Relaxed structures: Li6PO5Br

One point defect at a time was put into Li6PO5Br: Br vacancy; Li interstitial; O interstitial. The perfect cell has 52 atoms. Its lattice was held, and the atoms relaxed.

A neutral Br vacancy in Li6PO5Br (F-43m), 52-atom cell, spin-polarized, relaxed in r2SCAN:
{"group": "P-43m", "cell": {"a": 8.271}, "sites": [["Br", "3d", 0, 0, 0.5], ["Li", "12i", 0.0171, 0.2502, 0.7498], ["Li", "12i", 0.2507, 0.2507, 0.5167], ["O", "4e", 0.1079, 0.1079, 0.1079], ["O", "4e", 0.2506, 0.2506, 0.7494], ["O", "12i", 0.1081, 0.3922, 0.3922], ["P", "1a", 0, 0, 0], ["P", "3c", 0, 0.5, 0.5]]}

A neutral Br vacancy in Li6PO5Br (F-43m), 52-atom cell, spin-polarized, relaxed in PBEsol:
{"group": "P-43m", "cell": {"a": 8.269}, "sites": [["Br", "3d", 0, 0, 0.5], ["Li", "12i", 0.0173, 0.2501, 0.7499], ["Li", "12i", 0.2501, 0.2501, 0.517], ["O", "4e", 0.1084, 0.1084, 0.1084], ["O", "4e", 0.2504, 0.2504, 0.7496], ["O", "12i", 0.1086, 0.3916, 0.3916], ["P", "1a", 0, 0, 0], ["P", "3c", 0, 0.5, 0.5]]}

A neutral Li interstitial in Li6PO5Br (F-43m), 52-atom cell, spin-polarized, relaxed in r2SCAN:
{"group": "P-43m", "cell": {"a": 8.271}, "sites": [["Br", "4e", 0.2493, 0.2493, 0.7507], ["Li", "1b", 0.5, 0.5, 0.5], ["Li", "6f", 0, 0, 0.234], ["Li", "6g", 0.2171, 0.5, 0.5], ["Li", "12h", 0, 0.2655, 0.5], ["O", "1a", 0, 0, 0], ["O", "3c", 0, 0.5, 0.5], ["O", "4e", 0.3642, 0.3642, 0.3642], ["O", "12i", 0.1464, 0.1464, 0.3622], ["P", "4e", 0.2539, 0.2539, 0.2539]]}

A neutral Li interstitial in Li6PO5Br (F-43m), 52-atom cell, spin-polarized, relaxed in PBEsol:
{"group": "P-43m", "cell": {"a": 8.269}, "sites": [["Br", "4e", 0.2493, 0.2493, 0.7507], ["Li", "1b", 0.5, 0.5, 0.5], ["Li", "6f", 0, 0, 0.2337], ["Li", "6g", 0.2171, 0.5, 0.5], ["Li", "12h", 0, 0.2658, 0.5], ["O", "1a", 0, 0, 0], ["O", "3c", 0, 0.5, 0.5], ["O", "4e", 0.3646, 0.3646, 0.3646], ["O", "12i", 0.1456, 0.1456, 0.3626], ["P", "4e", 0.2537, 0.2537, 0.2537]]}

A neutral O interstitial in Li6PO5Br (F-43m), 52-atom cell, spin-polarized, relaxed in r2SCAN:
{"group": "P-43m", "cell": {"a": 8.271}, "sites": [["Br", "4e", 0.2544, 0.2544, 0.7456], ["Li", "6f", 0, 0, 0.2294], ["Li", "6g", 0.238, 0.5, 0.5], ["Li", "12h", 0, 0.2657, 0.5], ["O", "1a", 0, 0, 0], ["O", "1b", 0.5, 0.5, 0.5], ["O", "3c", 0, 0.5, 0.5], ["O", "4e", 0.3472, 0.3472, 0.3472], ["O", "12i", 0.1348, 0.1348, 0.3517], ["P", "4e", 0.2409, 0.2409, 0.2409]]}

A neutral O interstitial in Li6PO5Br (F-43m), 52-atom cell, spin-polarized, relaxed in PBEsol:
{"group": "P-43m", "cell": {"a": 8.269}, "sites": [["Br", "4e", 0.2541, 0.2541, 0.7459], ["Li", "6f", 0, 0, 0.2292], ["Li", "6g", 0.2398, 0.5, 0.5], ["Li", "12h", 0, 0.266, 0.5], ["O", "1a", 0, 0, 0], ["O", "1b", 0.5, 0.5, 0.5], ["O", "3c", 0, 0.5, 0.5], ["O", "4e", 0.3476, 0.3476, 0.3476], ["O", "12i", 0.1342, 0.1342, 0.3524], ["P", "4e", 0.2407, 0.2407, 0.2407]]}
